Tetragonal Al6BiSbTe4 from first principles

Al6BiSbTe4 was modelled from In3BiTe2 (I4/mmm) by replacing In by Al, then making a 2 + 2 superlattice of Bi and Sb (001) planes (on the ordered crystal's own axes).

How was it computed?
Structure relaxed by r2SCAN in the program VASP. Relaxed separately: PBEsol (GPAW) and the machine-learned potential PET-OMAD-S.

Computing times, on virtual CPUs of a shared Intel Xeon server
Method | k-points | One run
r2SCAN (VASP) | 8×8×1 | not given
r2SCAN (GPAW) | 8×8×1 | 10 min on 8 CPUs
PBEsol (GPAW) | 8×8×1 | 4.4 min on 8 CPUs
PET-OMAD-S | n/a | under 1 s on 1 CPU
One run is the wall time to compute the 24-atom cell from scratch, at fixed geometry with those k-points, plus any analysis of its bands, orbitals and charges, which differs between methods.

The density of states is a broadened average over interpolated bands, and can be 20% or more from the value at the Fermi level itself.

Where are the atoms?
The crystal is tetragonal (P4/nmm). Its primitive cell in fractional coordinates:
a, b, c = 4.111, 4.111, 35.2 Å; α, β, γ = 90°, 90°, 90°
Al 0.5 0.5 0.0014
Al 0.5 0.5 0.4982
Al 0 0 0.2486
Al 0 0 0.7518
Al 0 0 0.0806
Al 0 0 0.5826
Al 0.5 0.5 0.3294
Al 0.5 0.5 0.8336
Al 0.5 0.5 0.1694
Al 0.5 0.5 0.6674
Al 0 0 0.4164
Al 0 0 0.9206
Te 0 0 0.165
Te 0 0 0.6652
Te 0.5 0.5 0.4142
Te 0.5 0.5 0.9161
Te 0.5 0.5 0.085
Te 0.5 0.5 0.5848
Te 0 0 0.3339
Te 0 0 0.8358
Sb 0 0 0.0005
Sb 0.5 0.5 0.2495
Bi 0 0 0.4996
Bi 0.5 0.5 0.7504

What does the calculation predict?
Method | Formation energy (eV/atom) | Volume per atom (Å³) | Bulk modulus (GPa) | Density of states within 0.4 eV of E_F (states/eV per atom)
r2SCAN | −0.124 | 24.79 | n/a | 0.32
PBEsol | −0.138 | 24.14 | n/a | 0.35
PET-OMAD-S | −0.142 | 24.02 | 58 | n/a

It has no band gap in r2SCAN.

What is known of its stability?
At 0 K, PET-OMAD-S finds no imaginary vibration at the zone centre.